Relaxed structures: SiO2

In SiO2, one Si atom in 9 was replaced by B, Ge or Sb. All runs used one cell of 27 atoms, in which the atoms and the lattice relaxed.

B substituting for Si in SiO2 (P3221), 1 in 9, spin-polarized, relaxed in LDA (VASP):
27
Lattice="2.4359 -4.245 -5.3025 -4.8114 0.0467 -5.3116 2.3362 4.1656 -5.2851" pbc="T T T"
Si 2.214 -0.056 -12.302
O 1.34 1.104 -11.617
O -1.582 -0.603 -11.411
O 3.246 -0.617 -11.202
Si -1.213 -1.986 -10.654
O 0.298 -1.805 -10.106
O -2.02 2.477 -9.993
O -2.182 -2.296 -9.4
O 0.359 1.702 -9.253
Si 1.264 -2.276 -8.906
Si -1.153 1.935 -8.743
O 3.144 0.646 -8.428
O 0.718 -3.646 -8.266
O -1.751 0.545 -8.204
O 1.28 -1.11 -7.788
O -3.55 -1.289 -7.696
O -1.192 3.021 -7.546
Si 2.265 0.032 -7.208
Si -2.674 -0.094 -7.042
O 1.337 1.13 -6.487
O -3.665 1.03 -6.419
O -1.695 -0.619 -5.856
Si 1.322 2.225 -5.307
Si -1.046 -1.935 -5.179
O 0.438 -1.641 -4.59
O 0.32 1.71 -4.148
B 1.293 -2.206 -3.552

Ge substituting for Si in SiO2 (P3221), 1 in 9, relaxed in LDA (VASP):
27
Lattice="2.4241 -4.2241 -5.3968 -4.896 -0.02 -5.4028 2.4473 4.2244 -5.3864" pbc="T T T"
Si 2.243 -0.015 -12.615
O 1.281 1.14 -12.024
O 3.173 -0.564 -11.404
O -1.76 -0.575 -11.304
Si -1.11 -1.949 -10.763
O 0.371 -1.688 -10.176
O -2.109 2.474 -10.202
O 0.341 1.722 -9.627
O -1.983 -2.574 -9.547
Si 1.299 -2.259 -8.974
Si -1.14 1.941 -9.02
O 3.177 0.435 -8.354
O -1.694 0.543 -8.423
O -1.095 3.024 -7.819
O 1.295 -1.216 -7.733
O -3.658 -1.11 -7.74
Si -2.631 0.021 -7.208
Si 2.22 -0.037 -7.134
O -3.497 1.238 -6.605
O 1.308 1.173 -6.581
O -1.7 -0.579 -6.033
Si -1.162 -1.982 -5.45
Si 1.3 2.274 -5.389
O 0.343 -1.735 -4.914
O 0.358 1.755 -4.178
Ge 1.302 -2.288 -3.586
O -1.687 0.557 -3.019

Sb substituting for Si in SiO2 (P3221), 1 in 9, spin-polarized, relaxed in LDA (VASP):
27
Lattice="2.3469 -4.3596 -5.3542 -4.9174 -0.2572 -5.2514 2.7727 4.5802 -5.3356" pbc="T T T"
Si 2.529 0.165 -12.516
O 1.547 1.33 -11.938
O 3.259 -0.598 -11.295
O -1.917 -0.905 -10.971
Si -1.225 -2.298 -10.541
O -2.023 2.304 -9.961
O 0.233 -1.953 -9.942
O 0.54 1.836 -9.568
O -2.083 -3.158 -9.463
Si 1.305 -2.34 -8.797
Si -0.869 2.145 -8.844
O -3.096 -0.765 -8.281
O 3.315 0.319 -8.218
O 0.896 -3.754 -8.12
O -0.744 3.503 -7.985
O -1.168 0.919 -7.848
O 1.276 -1.179 -7.663
Si -2.369 0.113 -7.139
Si 2.253 -0.054 -7.027
O -3.433 1.158 -6.52
O 1.471 1.277 -6.522
O -1.77 -0.783 -5.933
Si -1.225 -2.189 -5.363
Si 1.409 2.361 -5.307
O 0.255 -2.012 -4.761
O 0.405 1.881 -4.14
Sb 1.289 -2.415 -3.179
